Relaxed structures: Bi

Films of Bi with (10-11) faces were cut to different thicknesses. Each has the bulk's composition, and bare surfaces. The in-plane lattice was held at the bulk's, and all atoms relaxed.

The (10-11) surface of Bi (R-3m), 7.4 Å film, relaxed in PBEsol (VASP):
4
Lattice="4.5255 0 0 -2.2627 4.0947 0 0 0 18.4699" pbc="T T F"
Bi 2.263 3.978 6.526
Bi 0 2.585 8.087
Bi 2.263 1.169 10.383
Bi 2.263 3.871 11.944

The (10-11) surface of Bi (R-3m), 11.1 Å film, relaxed in PBEsol (VASP):
6
Lattice="4.5255 0 0 -2.2627 4.0947 0 0 0 22.1819" pbc="T T F"
Bi 2.263 3.96 6.481
Bi 0 2.566 8.048
Bi 2.263 1.154 10.313
Bi 2.263 3.852 11.869
Bi 0 2.44 14.134
Bi 2.263 1.046 15.701

The (10-11) surface of Bi (R-3m), 14.8 Å film, relaxed in PBEsol (VASP):
8
Lattice="4.5255 0 0 -2.2627 4.0947 0 0 0 25.8938" pbc="T T F"
Bi 2.263 3.937 6.427
Bi 0 2.544 7.995
Bi 2.263 1.137 10.264
Bi 2.263 3.836 11.83
Bi 0 2.422 14.064
Bi 2.263 1.026 15.63
Bi 2.263 3.714 17.899
Bi 0 2.32 19.466

The (10-11) surface of Bi (R-3m), 18.6 Å film, relaxed in PBEsol (VASP):
10
Lattice="4.5255 0 0 -2.2627 4.0947 0 0 0 29.6058" pbc="T T F"
Bi 2.263 3.909 6.399
Bi 0 2.514 7.967
Bi 2.263 1.113 10.226
Bi 2.263 3.807 11.794
Bi 0 2.407 14.013
Bi 2.263 1.008 15.593
Bi 2.263 3.702 17.812
Bi 0 2.302 19.38
Bi 2.263 0.901 21.639
Bi 2.263 3.6 23.207
